Computed properties of WV2S6 (R-3)

This crystal was derived from MoSn2S6 (R-3; itself made from SnS2 by substitution) by replacing Sn by V, then replacing Mo by W.

Structure relaxed by rVV10 in our DFT code. Also run on that structure: the hybrid HSE06 (our DFT code). Relaxed separately: r2SCAN+rVV10 (our DFT code).

Computing times, on virtual CPUs of a shared AMD EPYC server
Method | k-points | One run
rVV10 (our DFT code) | 7×7×7 | 35 s on 1 CPU
r2SCAN+rVV10 (our DFT code) | 7×7×7 | 38 s on 1 CPU
v2-sregTM (VASP) | 7×7×7 | not given
HSE06 (our DFT code) | 7×7×7 | 35 s on 8 CPUs
HSEsol (our DFT code) | 4×4×4 | 45 s on 2 CPUs
PBEsol+DMFT (w2dynamics) | 8×8×8 | not given
One run is the wall time to compute the 9-atom cell from scratch, at fixed geometry with those k-points, plus any analysis of its bands, orbitals and charges, which differs between methods. DMFT's k-points and times are for primitive cells, which can have fewer atoms, and one run covers its bands and all the iterations of its loop.

Bulk WV2S6 was computed without spin, since parallel spins gain little or nothing in it. At its relaxed geometry under rVV10, an antiparallel start keeps its moments and ends about 15 meV per magnetic atom lower, which may be the k-mesh's error, so whether it is magnetic is left open. The formation energy's elemental references include the S8 molecule. HSE06 tends to make a metal's bands too wide and its moments too large, so a GGA is often nearer to measurement. The density of states is a broadened average over interpolated bands, and can be 20% or more from the value at the Fermi level itself. The geometry comes from the rVV10 functional, which tends to make lattice constants too large, by up to about 3%.

Property | Method and value
Formation energy (eV/atom) | rVV10 gives −0.872, r2SCAN+rVV10 gives −0.963
Volume per atom (Å³) | rVV10 gives 17.95, r2SCAN+rVV10 gives 17.47
Bulk modulus (GPa) | rVV10 gives 50, r2SCAN+rVV10 gives 49
Density of states at E_F (states/eV per atom) | rVV10 gives 0.67, HSE06 gives 0.51, r2SCAN+rVV10 gives 0.60

It has no band gap in rVV10. It has none in HSE06 either. Local-orbital vdW-DF in the program SIESTA disagrees on the volume per atom, giving 19.43 Å³. Dynamical mean-field theory (PBEsol+DMFT in w2dynamics; U = 4.9 eV and J = 0.64 eV on V d; a static U of 3 eV on S p) describes the paramagnet at 600 K. Such results depend on U and J, and some true Mott insulators stay metals. The paramagnet is a Fermi liquid. It has a mass enhancement of 1.4 and no large unscreened d moment.

At 0 K, rVV10 finds no imaginary vibration at the zone centre, though local-orbital vdW-DF in the program SIESTA finds it unstable, with imaginary vibration at the zone centre (down to 57i cm⁻¹).

The crystal is trigonal (R-3). Its primitive cell in extended XYZ format, in Å:
9
Lattice="2.8123 -1.6237 5.895 0 3.2474 5.895 -2.8123 -1.6237 5.895" pbc="T T T"
S 0.9 -1.625 7.39
S -0.9 1.625 10.295
S 0.958 1.592 7.39
S 1.857 -0.033 10.295
S -1.857 0.033 7.39
S -0.958 -1.592 10.295
W 0 0 0
V 0 0 11.788
V 0 0 5.897